Relaxed structures: HfZrSnS6

Biaxial strain was applied to HfZrSnS6 in the (0001) plane. Positive strain is tensile. The atoms and the rest of the lattice relaxed, so that the only stress is the imposed one.

HfZrSnS6 (P3m1), +0.75% biaxial strain in the (0001) plane, relaxed in PBE+D3(BJ) (VASP):
{"group": "P3m1", "cell": {"a": 3.659, "c": 17.215}, "sites": [["Hf", "1a", 0, 0, 0.3344], ["S", "1b", "1/3", "2/3", 0.0856], ["S", "1b", "1/3", "2/3", 0.4172], ["S", "1b", "1/3", "2/3", 0.7503], ["S", "1c", "2/3", "1/3", 0.2515], ["S", "1c", "2/3", "1/3", 0.5818], ["S", "1c", "2/3", "1/3", 0.9137], ["Sn", "1a", 0, 0, 0.9996], ["Zr", "1a", 0, 0, 0.666]]}

HfZrSnS6 (P3m1), +1.5% biaxial strain in the (0001) plane, relaxed in PBE+D3(BJ) (VASP):
{"group": "P3m1", "cell": {"a": 3.687, "c": 17.146}, "sites": [["Hf", "1a", 0, 0, 0.3343], ["S", "1b", "1/3", "2/3", 0.0854], ["S", "1b", "1/3", "2/3", 0.4167], ["S", "1b", "1/3", "2/3", 0.75], ["S", "1c", "2/3", "1/3", 0.2518], ["S", "1c", "2/3", "1/3", 0.5824], ["S", "1c", "2/3", "1/3", 0.9139], ["Sn", "1a", 0, 0, 0.9996], ["Zr", "1a", 0, 0, 0.6661]]}

HfZrSnS6 (P3m1), +2.25% biaxial strain in the (0001) plane, relaxed in PBE+D3(BJ) (VASP):
{"group": "P3m1", "cell": {"a": 3.714, "c": 17.074}, "sites": [["Hf", "1a", 0, 0, 0.3341], ["S", "1b", "1/3", "2/3", 0.0852], ["S", "1b", "1/3", "2/3", 0.4161], ["S", "1b", "1/3", "2/3", 0.7497], ["S", "1c", "2/3", "1/3", 0.2521], ["S", "1c", "2/3", "1/3", 0.5829], ["S", "1c", "2/3", "1/3", 0.9141], ["Sn", "1a", 0, 0, 0.9996], ["Zr", "1a", 0, 0, 0.6662]]}

HfZrSnS6 (P3m1), +2.25% biaxial strain in the (0001) plane, other dimensions held, relaxed in PBE+D3(BJ) (VASP):
{"group": "P3m1", "cell": {"a": 3.714, "c": 17.281}, "sites": [["Hf", "1a", 0, 0, 0.3343], ["S", "1b", "1/3", "2/3", 0.0843], ["S", "1b", "1/3", "2/3", 0.4155], ["S", "1b", "1/3", "2/3", 0.7486], ["S", "1c", "2/3", "1/3", 0.2531], ["S", "1c", "2/3", "1/3", 0.5836], ["S", "1c", "2/3", "1/3", 0.9149], ["Sn", "1a", 0, 0, 0.9996], ["Zr", "1a", 0, 0, 0.666]]}
